Relaxed structures: YCuNiGe2

In YCuNiGe2, every Y atom was replaced by Sc, La, Dy or Lu. Each began in the structure of YCuNiGe2, and the atoms and the lattice relaxed within its symmetry.

YCuNiGe2 (I-4m2), relaxed in SCAN+rVV10 (VASP):
{"group": "I-4m2", "cell": {"a": 4.022, "c": 9.79}, "sites": [["Cu", "2c", 0, 0.5, 0.25], ["Ge", "4e", 0, 0, 0.3732], ["Ni", "2d", 0, 0.5, 0.75], ["Y", "2a", 0, 0, 0]]}

YCuNiGe2 (I-4m2), relaxed in WC (SIESTA):
{"group": "I-4m2", "cell": {"a": 4.029, "c": 9.957}, "sites": [["Cu", "2c", 0, 0.5, 0.25], ["Ge", "4e", 0, 0, 0.376], ["Ni", "2d", 0, 0.5, 0.75], ["Y", "2a", 0, 0, 0]]}

LaCuNiGe2 (I-4m2), relaxed in PBEsol (VASP):
{"group": "I-4m2", "cell": {"a": 4.172, "c": 9.889}, "sites": [["Cu", "2c", 0, 0.5, 0.25], ["Ge", "4e", 0, 0, 0.3699], ["La", "2a", 0, 0, 0], ["Ni", "2d", 0, 0.5, 0.75]]}

LuCuNiGe2 (I-4m2), relaxed in r2SCAN (VASP):
{"group": "I-4m2", "cell": {"a": 3.973, "c": 9.997}, "sites": [["Cu", "2c", 0, 0.5, 0.25], ["Ge", "4e", 0, 0, 0.3779], ["Lu", "2a", 0, 0, 0], ["Ni", "2d", 0, 0.5, 0.75]]}

LuCuNiGe2 (I-4m2), relaxed in SCAN+rVV10 (VASP):
{"group": "I-4m2", "cell": {"a": 3.95, "c": 9.815}, "sites": [["Cu", "2c", 0, 0.5, 0.25], ["Ge", "4e", 0, 0, 0.3762], ["Lu", "2a", 0, 0, 0], ["Ni", "2d", 0, 0.5, 0.75]]}

LuCuNiGe2 (I-4m2), relaxed in WC (SIESTA):
{"group": "I-4m2", "cell": {"a": 3.959, "c": 10.017}, "sites": [["Cu", "2c", 0, 0.5, 0.25], ["Ge", "4e", 0, 0, 0.3787], ["Lu", "2a", 0, 0, 0], ["Ni", "2d", 0, 0.5, 0.75]]}

ScCuNiGe2 (I-4m2), held on the lattice of YCuNiGe2, relaxed in PBEsol (VASP):
{"group": "I-4m2", "cell": {"a": 4.011, "c": 9.917}, "sites": [["Cu", "2c", 0, 0.5, 0.25], ["Ge", "4e", 0, 0, 0.3774], ["Ni", "2d", 0, 0.5, 0.75], ["Sc", "2a", 0, 0, 0]]}
